Relaxed structures: InGaAl2N4

Biaxial strain was applied to InGaAl2N4 in the (001) plane. Positive strain is tensile. The atoms and the rest of the lattice relaxed, so that the only stress is the imposed one.

InGaAl2N4 (P-42m), -0.5% biaxial strain in the (001) plane, relaxed in PBEsol (VASP):
{"group": "P-42m", "cell": {"a": 4.539, "c": 4.573}, "sites": [["Al", "2f", 0, 0.5, 0.5], ["Ga", "1a", 0, 0, 0], ["In", "1d", 0.5, 0.5, 0], ["N", "4n", 0.2358, 0.2358, 0.2746]]}

InGaAl2N4 (P-42m), +0.5% biaxial strain in the (001) plane, relaxed in PBEsol (VASP):
{"group": "P-42m", "cell": {"a": 4.584, "c": 4.519}, "sites": [["Al", "2f", 0, 0.5, 0.5], ["Ga", "1a", 0, 0, 0], ["In", "1d", 0.5, 0.5, 0], ["N", "4n", 0.236, 0.236, 0.275]]}

InGaAl2N4 (P-42m), +1% biaxial strain in the (001) plane, relaxed in PBEsol (VASP):
{"group": "P-42m", "cell": {"a": 4.607, "c": 4.492}, "sites": [["Al", "2f", 0, 0.5, 0.5], ["Ga", "1a", 0, 0, 0], ["In", "1d", 0.5, 0.5, 0], ["N", "4n", 0.2361, 0.2361, 0.2753]]}

InGaAl2N4 (P-42m), +1% biaxial strain in the (001) plane, other dimensions held, relaxed in PBEsol (VASP):
{"group": "P-42m", "cell": {"a": 4.607, "c": 4.546}, "sites": [["Al", "2f", 0, 0.5, 0.5], ["Ga", "1a", 0, 0, 0], ["In", "1d", 0.5, 0.5, 0], ["N", "4n", 0.2361, 0.2361, 0.2749]]}
